Cubic MgLuNi4 from first principles

This crystal was modelled from MgYNi4 (F-43m) by replacing Y by Lu.

How was it computed?
PBEsol: plane-wave DFT (VASP), gave the structure
HSE06: hybrid DFT (VASP), at the PBEsol geometry
PET-OMat-S: machine-learned potential, relaxed for itself
r2SCAN: meta-GGA DFT (VASP), relaxed for itself

Computing times, on virtual CPUs of a shared Intel Xeon server
Method | k-points | One run
PBEsol (VASP) | 9×9×9 | not given
r2SCAN (VASP) | 9×9×9 | not given
mBEEF (VASP) | 9×9×9 | not given
HSE06 (VASP) | 8×8×8 | not given
HSEsol (VASP) | 8×8×8 | not given
PET-OMat-S | n/a | under 1 s on 1 CPU
PBEsol+DMFT (w2dynamics) | 16×16×16 | 5.4 min on 8 CPUs
One run is the wall time to compute the 6-atom cell from scratch, at fixed geometry with those k-points, plus any analysis of its bands, orbitals and charges, which differs between methods. HSE06 (VASP) takes its exact exchange from every second k-point along each axis. HSEsol (VASP) takes its exact exchange from every second k-point along each axis. DMFT's k-points and times are for primitive cells, which can have fewer atoms, and one run covers its bands and all the iterations of its loop.

The properties listed below are for a state with no moment on Ni. HSE06 tends to make a metal's bands too wide and its moments too large, so a GGA is often nearer to measurement. The density of states is a broadened average over interpolated bands, and can be 20% or more from the value at the Fermi level itself.

Where are the atoms?
The crystal is cubic (F-43m). Its primitive cell in extended XYZ format, in Å:
6
Lattice="-2.4213 3.4242 2.4213 0 0 4.8426 2.4213 3.4242 2.4213" pbc="T T T"
Mg 0 5.136 7.264
Ni 0 2.574 6.045
Ni 1.203 4.275 4.843
Ni 0 2.574 3.64
Ni -1.203 4.275 4.843
Lu 0 0 0

What is known of its stability?
At 0 K, PET-OMat-S finds no imaginary vibration in a supercell of 48 atoms.

What does the calculation predict?
Method | Formation energy (eV/atom) | Volume per atom (Å³) | Bulk modulus (GPa) | Density of states at E_F (states/eV per atom)
PBEsol | −0.413 | 13.38 | n/a | 0.85
HSE06 | n/a | n/a | n/a | 0.37
PET-OMat-S | −0.428 | 13.81 | 132 | n/a
r2SCAN | −0.379 | 13.56 | n/a | 0.77

It has no band gap in PBEsol, and the states at the Fermi level are mainly Ni d. It has none in HSE06 or HSEsol either. Dynamical mean-field theory (PBEsol+DMFT in w2dynamics; U = 8.5 eV and J = 0.93 eV on Ni d; no 4f states) describes the paramagnet at 600 K. Such results depend on U and J. The paramagnet is a Fermi liquid. It has a mass enhancement of 1.5 and no large unscreened d moment.